Relaxed structures: Y3ScIn4N8

In Y3ScIn4N8, one In atom in 8 (site 3 of 4) was replaced by Ti, Cd or Pb. All runs used one cell of 32 atoms, in which the atoms and the lattice relaxed.

Y3ScIn4N8 (Cm), relaxed in r2SCAN:
{"group": "Cm", "cell": {"a": 21.805, "b": 3.365, "c": 5.795, "beta": 95.33}, "sites": [["In", "2a", 0.0007, 0, 0.0008], ["In", "2a", 0.1227, 0, 0.377], ["In", "2a", 0.1237, 0.5, 0.8733], ["In", "2a", 0.2506, 0, 0.7498], ["N", "2a", 0.0604, 0, 0.6776], ["N", "2a", 0.0621, 0.5, 0.1882], ["N", "2a", 0.1832, 0, 0.0585], ["N", "2a", 0.1853, 0.5, 0.5731], ["N", "2a", 0.3123, 0, 0.4317], ["N", "2a", 0.3128, 0.5, 0.9391], ["N", "2a", 0.4411, 0, 0.8056], ["N", "2a", 0.4418, 0.5, 0.3221], ["Sc", "2a", 0.0038, 0.5, 0.5036], ["Y", "2a", 0.2453, 0.5, 0.2479], ["Y", "2a", 0.3771, 0.5, 0.6249], ["Y", "2a", 0.3775, 0, 0.1267]]}

Y3ScIn4N8 (Cm), relaxed in PBEsol:
{"group": "Cm", "cell": {"a": 21.683, "b": 3.352, "c": 5.767, "beta": 95.36}, "sites": [["In", "2a", 0.0001, 0, 0.0008], ["In", "2a", 0.1228, 0, 0.3771], ["In", "2a", 0.1236, 0.5, 0.8735], ["In", "2a", 0.2513, 0, 0.7499], ["N", "2a", 0.0599, 0, 0.6762], ["N", "2a", 0.0618, 0.5, 0.1876], ["N", "2a", 0.1835, 0, 0.0594], ["N", "2a", 0.1855, 0.5, 0.5738], ["N", "2a", 0.3126, 0, 0.4301], ["N", "2a", 0.3133, 0.5, 0.9408], ["N", "2a", 0.4406, 0, 0.8039], ["N", "2a", 0.4416, 0.5, 0.3234], ["Sc", "2a", 0.0038, 0.5, 0.504], ["Y", "2a", 0.2452, 0.5, 0.2477], ["Y", "2a", 0.3771, 0.5, 0.6247], ["Y", "2a", 0.3775, 0, 0.1271]]}

Y3ScIn4N8 (Cm), relaxed in r2SCAN+rVV10:
{"group": "Cm", "cell": {"a": 21.747, "b": 3.356, "c": 5.78, "beta": 95.33}, "sites": [["In", "2a", 0.0007, 0, 0.0007], ["In", "2a", 0.1228, 0, 0.377], ["In", "2a", 0.1236, 0.5, 0.8732], ["In", "2a", 0.2506, 0, 0.7499], ["N", "2a", 0.0604, 0, 0.678], ["N", "2a", 0.0621, 0.5, 0.1884], ["N", "2a", 0.1832, 0, 0.0581], ["N", "2a", 0.1852, 0.5, 0.573], ["N", "2a", 0.3123, 0, 0.4317], ["N", "2a", 0.3127, 0.5, 0.9392], ["N", "2a", 0.4411, 0, 0.8056], ["N", "2a", 0.4419, 0.5, 0.3222], ["Sc", "2a", 0.0038, 0.5, 0.5035], ["Y", "2a", 0.2452, 0.5, 0.2478], ["Y", "2a", 0.377, 0.5, 0.625], ["Y", "2a", 0.3775, 0, 0.1267]]}

Y3ScIn4N8 (started in Cm), relaxed in PBE0:
32
Lattice="-0.5196 -3.3525 5.7504 0.5198 -3.3522 -5.7502 10.8666 1.6758 -0.0249" pbc="T T T"
N 9.955 -1.677 -3.922
In 2.991 -3.352 -3.588
N 7.08 -3.352 -3.28
Sc 0.341 -1.676 -2.857
N 4.247 -1.677 -2.465
Y 8.389 -1.676 -2.175
N 1.482 -3.352 -1.855
In 5.577 -3.352 -1.452
In 5.577 0 -1.452
N 9.686 -3.352 -1.137
N 9.686 0 -1.137
In 2.756 -5.029 -0.734
In 2.756 -1.676 -0.734
N 6.827 -5.029 -0.367
N 6.826 -1.677 -0.367
In 0.015 -3.352 0.004
In 0.015 0 0.004
N 3.952 -3.353 0.327
N 3.951 0 0.327
Y 8.136 -3.353 0.709
Y 8.136 0 0.709
N 1.253 -5.028 1.081
N 1.253 -1.676 1.081
Y 5.201 -5.029 1.414
Y 5.201 -1.676 1.414
N 9.435 -1.677 1.828
In 2.471 -3.352 2.162
N 6.561 -3.352 2.47
Sc -0.179 -1.676 2.893
N 3.728 -1.677 3.285
Y 7.869 -1.676 3.575
N 0.962 -3.352 3.896

Y3ScIn4N8 (started in Cm), relaxed in HSE06:
32
Lattice="-0.5197 -3.3528 5.7509 0.5199 -3.3526 -5.7507 10.8675 1.6761 -0.0249" pbc="T T T"
N 9.955 -1.677 -3.922
In 2.991 -3.353 -3.589
N 7.081 -3.352 -3.281
Sc 0.34 -1.676 -2.857
N 4.248 -1.677 -2.465
Y 8.389 -1.676 -2.175
N 1.482 -3.352 -1.855
In 5.578 -3.353 -1.452
In 5.578 0 -1.453
N 9.686 -3.353 -1.138
N 9.686 0 -1.138
In 2.756 -5.029 -0.734
In 2.756 -1.676 -0.734
N 6.828 -5.029 -0.367
N 6.828 -1.677 -0.367
In 0.014 -3.353 0.004
In 0.014 0 0.004
N 3.953 -3.353 0.327
N 3.952 0 0.327
Y 8.137 -3.353 0.709
Y 8.137 0 0.709
N 1.253 -5.029 1.081
N 1.253 -1.676 1.081
Y 5.202 -5.029 1.414
Y 5.202 -1.677 1.414
N 9.435 -1.677 1.829
In 2.471 -3.353 2.162
N 6.562 -3.353 2.47
Sc -0.179 -1.676 2.894
N 3.729 -1.677 3.286
Y 7.869 -1.676 3.576
N 0.962 -3.353 3.896

Ti substituting for In (site 3 of 4) in Y3ScIn4N8 (Cm), 1 in 8, relaxed in r2SCAN:
32
Lattice="-0.5143 -3.3438 5.7501 0.5134 -3.3438 -5.7502 10.8732 1.6735 -0.0132" pbc="T T T"
N 9.957 -1.693 -3.918
In 3.012 -3.344 -3.581
N 6.986 -3.342 -3.161
Sc 0.33 -1.675 -2.844
N 4.239 -1.656 -2.51
Y 8.377 -1.677 -2.167
N 1.491 -3.337 -1.854
Ti 5.701 -3.347 -1.314
N 9.711 -3.341 -1.123
N 9.667 0.001 -1.107
In 2.773 -5.005 -0.757
In 2.78 -1.681 -0.756
N 6.734 -4.867 -0.439
N 6.74 -1.814 -0.435
In 0.021 -3.341 -0.002
In 0.028 -0.003 -0.003
N 4.162 -3.344 0.121
N 3.97 0.002 0.29
Y 8.159 -3.343 0.735
Y 8.112 -0.002 0.715
N 1.283 -4.997 1.075
N 1.294 -1.692 1.063
Y 5.19 -5.013 1.444
Y 5.193 -1.674 1.443
N 9.427 -1.643 1.834
In 2.45 -3.342 2.193
N 6.568 -3.344 2.494
Sc -0.21 -1.674 2.89
N 3.722 -1.685 3.242
Y 7.867 -1.668 3.585
N 0.945 -3.351 3.902
In 5.013 -3.344 4.27

Ti substituting for In (site 3 of 4) in Y3ScIn4N8 (Cm), 1 in 8, relaxed in PBEsol:
32
Lattice="-0.5126 -3.3289 5.7188 0.5112 -3.3282 -5.7185 10.8131 1.6667 -0.0149" pbc="T T T"
N 9.897 -1.686 -3.891
In 2.998 -3.329 -3.563
N 6.944 -3.326 -3.143
Sc 0.328 -1.667 -2.826
N 4.225 -1.656 -2.49
Y 8.331 -1.67 -2.156
N 1.474 -3.322 -1.849
Ti 5.674 -3.329 -1.311
N 9.651 -3.325 -1.127
N 9.603 0.003 -1.11
In 2.754 -4.983 -0.754
In 2.762 -1.672 -0.752
N 6.703 -4.836 -0.433
N 6.709 -1.813 -0.428
In 0.007 -3.325 0
In 0.015 -0.003 -0.003
N 4.15 -3.328 0.121
N 3.957 0.003 0.29
Y 8.114 -3.327 0.732
Y 8.063 -0.003 0.712
N 1.273 -4.974 1.068
N 1.286 -1.685 1.054
Y 5.162 -4.989 1.434
Y 5.165 -1.666 1.433
N 9.369 -1.633 1.829
In 2.447 -3.327 2.175
N 6.535 -3.329 2.473
Sc -0.212 -1.668 2.876
N 3.71 -1.67 3.23
Y 7.822 -1.659 3.565
N 0.932 -3.335 3.873
In 5 -3.328 4.247

Ti substituting for In (site 3 of 4) in Y3ScIn4N8 (Cm), 1 in 8, relaxed in r2SCAN+rVV10:
32
Lattice="-0.5138 -3.3341 5.7319 0.5122 -3.3334 -5.7316 10.8389 1.6695 -0.0147" pbc="T T T"
N 9.925 -1.685 -3.909
In 3.004 -3.334 -3.571
N 6.958 -3.331 -3.142
Sc 0.332 -1.67 -2.836
N 4.239 -1.67 -2.49
Y 8.351 -1.672 -2.159
N 1.483 -3.327 -1.849
Ti 5.674 -3.333 -1.34
N 9.683 -3.33 -1.121
N 9.641 0.004 -1.104
In 2.761 -4.99 -0.754
In 2.768 -1.676 -0.752
N 6.71 -4.856 -0.439
N 6.717 -1.801 -0.433
In 0.02 -3.33 -0.001
In 0.028 -0.002 -0.001
N 4.118 -3.334 0.147
N 3.958 0.002 0.287
Y 8.13 -3.332 0.73
Y 8.084 -0.003 0.712
N 1.279 -4.984 1.074
N 1.289 -1.683 1.062
Y 5.173 -4.996 1.433
Y 5.176 -1.67 1.432
N 9.397 -1.638 1.824
In 2.458 -3.333 2.173
N 6.544 -3.334 2.484
Sc -0.203 -1.67 2.88
N 3.72 -1.665 3.242
Y 7.842 -1.663 3.574
N 0.951 -3.34 3.884
In 5 -3.333 4.257

Ti substituting for In (site 3 of 4) in Y3ScIn4N8 (Cm), 1 in 8, relaxed in HSE06:
32
Lattice="-0.5129 -3.3314 5.731 0.5112 -3.3304 -5.7306 10.8429 1.6681 -0.0126" pbc="T T T"
N 9.932 -1.684 -3.905
In 3.004 -3.331 -3.569
N 6.967 -3.328 -3.151
Sc 0.325 -1.668 -2.835
N 4.224 -1.646 -2.506
Y 8.352 -1.671 -2.16
N 1.489 -3.324 -1.845
Ti 5.687 -3.33 -1.294
N 9.683 -3.326 -1.115
N 9.638 0.003 -1.1
In 2.767 -4.985 -0.753
In 2.773 -1.674 -0.752
N 6.709 -4.838 -0.441
N 6.714 -1.818 -0.437
In 0.02 -3.328 -0.002
In 0.028 -0.002 -0.004
N 4.163 -3.331 0.111
N 3.961 0.002 0.289
Y 8.137 -3.329 0.734
Y 8.091 -0.003 0.712
N 1.284 -4.975 1.073
N 1.294 -1.687 1.06
Y 5.178 -4.995 1.442
Y 5.18 -1.665 1.441
N 9.403 -1.637 1.828
In 2.437 -3.329 2.191
N 6.546 -3.332 2.492
Sc -0.211 -1.667 2.88
N 3.708 -1.685 3.226
Y 7.844 -1.66 3.572
N 0.941 -3.338 3.894
In 4.994 -3.33 4.25

Cd substituting for In (site 3 of 4) in Y3ScIn4N8 (Cm), 1 in 8, spin-polarized, relaxed in r2SCAN:
32
Lattice="-0.5185 -3.3698 5.7683 0.5182 -3.3701 -5.7685 10.9258 1.6855 -0.017" pbc="T T T"
In 0.529 -3.367 -5.766
N 10.02 -1.676 -3.917
In 3.013 -3.369 -3.589
N 7.153 -3.37 -3.327
Sc 0.338 -5.052 -2.856
Sc 0.323 -1.687 -2.863
N 4.22 -1.633 -2.5
Y 8.411 -1.69 -2.175
N 1.488 -3.374 -1.86
Cd 5.633 -3.369 -1.451
In 5.612 0.001 -1.446
N 9.732 -3.369 -1.14
N 9.752 0 -1.148
In 2.776 -5.052 -0.734
In 2.773 -1.686 -0.735
N 6.904 -5.091 -0.331
N 6.903 -1.647 -0.331
In 0.014 -3.373 -0.002
N 3.978 0 0.333
N 3.928 -3.369 0.364
Y 8.169 -3.369 0.711
Y 8.206 0 0.721
N 1.254 -5.062 1.076
N 1.25 -1.679 1.081
Y 5.243 -5.059 1.413
Y 5.242 -1.68 1.414
N 9.503 -1.694 1.85
In 2.473 -3.37 2.169
N 6.594 -3.37 2.483
N 3.704 -1.738 3.269
Y 7.896 -1.68 3.594
N 0.958 -3.368 3.916

Cd substituting for In (site 3 of 4) in Y3ScIn4N8 (Cm), 1 in 8, spin-polarized, relaxed in PBEsol:
32
Lattice="-0.5172 -3.3563 5.7397 0.5173 -3.3562 -5.7396 10.8585 1.678 -0.0209" pbc="T T T"
N 9.953 -1.669 -3.892
In 3.003 -3.356 -3.568
N 7.112 -3.357 -3.32
Sc 0.338 -5.033 -2.842
Sc 0.323 -1.681 -2.849
N 4.201 -1.628 -2.487
Y 8.358 -1.684 -2.167
N 1.467 -3.359 -1.858
Cd 5.619 -3.356 -1.445
In 5.589 0 -1.441
N 9.681 -0.001 -1.155
N 9.661 -3.355 -1.146
In 2.762 -5.031 -0.731
In 2.758 -1.681 -0.733
N 6.873 -5.069 -0.321
N 6.872 -1.643 -0.322
In 0 -6.709 0.002
In 0.003 -3.359 -0.002
N 3.959 0 0.332
N 3.913 -3.355 0.361
Y 8.118 -3.356 0.706
Y 8.157 0 0.716
N 1.24 -5.043 1.068
N 1.234 -1.67 1.073
Y 5.206 -5.039 1.404
Y 5.206 -1.674 1.404
N 9.439 -1.687 1.846
In 2.465 -3.357 2.159
N 6.558 -3.356 2.46
N 3.686 -1.729 3.254
Y 7.844 -1.673 3.573
N 0.939 -3.354 3.89

Cd substituting for In (site 3 of 4) in Y3ScIn4N8 (Cm), 1 in 8, spin-polarized, relaxed in r2SCAN+rVV10:
32
Lattice="-0.5175 -3.3608 5.7521 0.5171 -3.3612 -5.7524 10.8958 1.6811 -0.0175" pbc="T T T"
In 0.528 -3.358 -5.75
N 9.994 -1.671 -3.907
In 3.007 -3.36 -3.579
N 7.132 -3.36 -3.318
Sc 0.324 -1.682 -2.855
Sc 0.338 -5.039 -2.848
N 4.21 -1.63 -2.492
Y 8.388 -1.685 -2.169
N 1.485 -3.365 -1.853
Cd 5.616 -3.36 -1.447
In 5.596 0.001 -1.442
N 9.707 -3.36 -1.137
N 9.726 0 -1.145
In 2.767 -5.039 -0.732
In 2.763 -1.682 -0.733
N 6.883 -5.077 -0.331
N 6.883 -1.643 -0.331
In 0.014 -3.364 -0.002
N 3.965 0 0.33
N 3.918 -3.36 0.361
Y 8.146 -3.36 0.708
Y 8.184 0 0.718
N 1.252 -5.047 1.073
N 1.247 -1.675 1.078
Y 5.227 -5.046 1.408
Y 5.226 -1.675 1.409
N 9.478 -1.689 1.845
In 2.466 -3.361 2.163
N 6.575 -3.36 2.475
N 3.695 -1.732 3.26
Y 7.873 -1.675 3.583
N 0.956 -3.359 3.906

Cd substituting for In (site 3 of 4) in Y3ScIn4N8 (Cm), 1 in 8, spin-polarized, relaxed in PBE0:
32
Lattice="-0.5168 -3.3555 5.7473 0.5159 -3.3587 -5.7493 10.8968 1.68 -0.0153" pbc="T T T"
In 0.519 -3.356 -5.745
N 9.995 -1.669 -3.903
In 2.999 -3.358 -3.581
N 7.132 -3.356 -3.315
Sc 0.318 -1.681 -2.854
Sc 0.332 -5.034 -2.848
N 4.21 -1.627 -2.491
Y 8.389 -1.682 -2.166
N 1.492 -3.361 -1.851
Cd 5.636 -3.36 -1.449
In 5.606 0.002 -1.438
N 9.706 -3.356 -1.133
N 9.726 0 -1.14
In 2.763 -5.038 -0.733
In 2.755 -1.675 -0.731
N 6.884 -5.07 -0.333
N 6.883 -1.639 -0.331
In 0.008 -3.36 -0.004
N 3.965 0 0.333
N 3.916 -3.357 0.357
Y 8.147 -3.354 0.708
Y 8.182 0.001 0.719
N 1.257 -5.039 1.073
N 1.252 -1.675 1.079
Y 5.237 -5.043 1.405
Y 5.234 -1.67 1.41
N 9.481 -1.687 1.843
In 2.446 -3.351 2.16
N 6.573 -3.355 2.476
N 3.694 -1.736 3.255
Y 7.876 -1.671 3.582
N 0.959 -3.355 3.904

Cd substituting for In (site 3 of 4) in Y3ScIn4N8 (Cm), 1 in 8, spin-polarized, relaxed in HSE06:
32
Lattice="-0.5163 -3.3563 5.7479 0.5152 -3.3592 -5.7497 10.896 1.6806 -0.0143" pbc="T T T"
In 0.519 -3.356 -5.746
N 9.994 -1.669 -3.903
In 3 -3.358 -3.58
N 7.131 -3.357 -3.315
Sc 0.318 -1.682 -2.854
Sc 0.332 -5.035 -2.848
N 4.209 -1.627 -2.491
Y 8.387 -1.682 -2.166
N 1.49 -3.362 -1.851
Cd 5.633 -3.36 -1.448
In 5.604 0.002 -1.438
N 9.705 -3.356 -1.133
N 9.724 0 -1.14
In 2.764 -5.038 -0.733
In 2.757 -1.676 -0.731
N 6.884 -5.071 -0.331
N 6.884 -1.64 -0.33
In 0.008 -3.361 -0.003
N 3.966 0 0.334
N 3.916 -3.357 0.359
Y 8.147 -3.355 0.709
Y 8.181 0.001 0.72
N 1.256 -5.041 1.073
N 1.251 -1.675 1.079
Y 5.235 -5.043 1.406
Y 5.232 -1.671 1.41
N 9.479 -1.687 1.845
In 2.451 -3.352 2.161
N 6.573 -3.356 2.477
N 3.694 -1.735 3.256
Y 7.875 -1.672 3.583
N 0.959 -3.356 3.904

Pb substituting for In (site 3 of 4) in Y3ScIn4N8 (Cm), 1 in 8, relaxed in r2SCAN:
32
Lattice="-0.5185 -3.3821 5.8022 0.5188 -3.3829 -5.8027 10.9605 1.6908 -0.0144" pbc="T T T"
In 0.529 -3.38 -5.799
N 10.049 -1.683 -3.932
In 2.99 -3.382 -3.636
N 7.181 -3.385 -3.345
Sc 0.335 -1.689 -2.878
N 4.22 -1.624 -2.536
Y 8.474 -1.69 -2.183
N 1.5 -3.386 -1.869
Pb 5.591 -3.383 -1.459
In 5.627 -0.001 -1.459
N 9.758 -3.38 -1.14
N 9.782 -0.004 -1.149
In 2.762 -5.085 -0.741
In 2.759 -1.679 -0.742
N 6.946 -5.113 -0.323
N 6.94 -1.653 -0.321
In 0.02 -3.385 0
N 4.004 0 0.325
N 3.94 -3.382 0.383
Y 8.225 -3.383 0.734
Y 8.251 0 0.732
N 1.254 -5.087 1.074
N 1.248 -1.676 1.079
Y 5.257 -5.074 1.431
Y 5.256 -1.691 1.431
N 9.543 -1.7 1.868
In 2.468 -3.383 2.176
N 6.615 -3.383 2.505
Sc -0.172 -1.693 2.928
N 3.705 -1.76 3.268
Y 7.955 -1.694 3.62
N 0.955 -3.379 3.948

Pb substituting for In (site 3 of 4) in Y3ScIn4N8 (Cm), 1 in 8, relaxed in PBEsol:
32
Lattice="-0.5175 -3.3674 5.7756 0.5178 -3.3684 -5.7761 10.8955 1.6836 -0.0182" pbc="T T T"
N 9.985 -1.678 -3.909
In 2.978 -3.368 -3.621
N 7.14 -3.371 -3.339
Sc 0.345 -5.054 -2.86
Sc 0.335 -1.682 -2.862
N 4.202 -1.619 -2.524
Y 8.425 -1.683 -2.177
N 1.481 -3.37 -1.868
Pb 5.566 -3.368 -1.453
In 5.609 -0.001 -1.453
N 9.712 -0.004 -1.155
N 9.691 -3.366 -1.147
In 2.746 -5.064 -0.739
In 2.743 -1.672 -0.739
N 6.914 -5.085 -0.316
N 6.909 -1.652 -0.314
In 10.892 -5.049 -0.015
In 0.008 -3.37 0
N 3.988 0 0.324
N 3.927 -3.367 0.379
Y 8.178 -3.369 0.731
Y 8.202 0 0.728
N 1.242 -5.065 1.067
N 1.237 -1.67 1.072
Y 5.224 -5.052 1.422
Y 5.224 -1.684 1.421
N 9.48 -1.69 1.864
In 2.453 -3.368 2.163
N 6.582 -3.368 2.483
N 3.687 -1.749 3.253
Y 7.907 -1.687 3.6
N 0.939 -3.365 3.923

Pb substituting for In (site 3 of 4) in Y3ScIn4N8 (Cm), 1 in 8, relaxed in r2SCAN+rVV10:
32
Lattice="-0.5175 -3.3729 5.7868 0.5179 -3.3739 -5.7873 10.9307 1.6862 -0.0153" pbc="T T T"
In 0.528 -3.371 -5.784
N 10.024 -1.68 -3.921
In 2.985 -3.373 -3.626
N 7.161 -3.376 -3.337
Sc 0.336 -1.685 -2.871
N 4.209 -1.62 -2.529
Y 8.451 -1.685 -2.178
N 1.497 -3.376 -1.863
Pb 5.575 -3.374 -1.455
In 5.611 -0.001 -1.456
N 9.733 -3.371 -1.138
N 9.756 -0.004 -1.147
In 2.754 -5.071 -0.74
In 2.751 -1.675 -0.74
N 6.926 -5.098 -0.323
N 6.92 -1.65 -0.321
In 0.02 -3.376 0
N 3.992 0 0.322
N 3.928 -3.372 0.38
Y 8.203 -3.374 0.731
Y 8.23 0 0.729
N 1.25 -5.073 1.072
N 1.245 -1.672 1.077
Y 5.24 -5.06 1.427
Y 5.24 -1.687 1.427
N 9.518 -1.694 1.862
In 2.46 -3.373 2.169
N 6.597 -3.374 2.497
Sc -0.171 -1.688 2.919
N 3.695 -1.754 3.259
Y 7.933 -1.69 3.61
N 0.953 -3.37 3.938

Pb substituting for In (site 3 of 4) in Y3ScIn4N8 (Cm), 1 in 8, relaxed in HSE06:
32
Lattice="-0.5113 -3.3686 5.7808 0.5163 -3.3699 -5.7811 10.9194 1.6765 -0.0089" pbc="T T T"
N 10.01 -1.685 -3.913
In 2.98 -3.367 -3.622
N 7.146 -3.383 -3.321
Sc 0.334 -1.681 -2.87
N 4.207 -1.626 -2.521
Y 8.442 -1.692 -2.169
N 1.498 -3.372 -1.859
Pb 5.571 -3.376 -1.451
In 5.608 -0.007 -1.45
N 9.723 -3.374 -1.128
N 9.742 -0.013 -1.137
In 2.756 -5.064 -0.738
In 2.752 -1.671 -0.738
N 6.926 -5.1 -0.321
N 6.904 -1.663 -0.319
In 0.014 -6.735 0.002
In 0.022 -3.37 0
N 3.99 0.001 0.322
N 3.937 -3.365 0.375
Y 8.197 -3.379 0.735
Y 8.219 -0.008 0.732
N 1.257 -5.063 1.073
N 1.246 -1.664 1.074
Y 5.24 -5.058 1.43
Y 5.237 -1.69 1.43
N 9.511 -1.699 1.863
In 2.468 -3.371 2.17
N 6.592 -3.379 2.504
Sc -0.17 -1.685 2.913
N 3.705 -1.745 3.258
Y 7.927 -1.697 3.612
N 0.959 -3.363 3.933
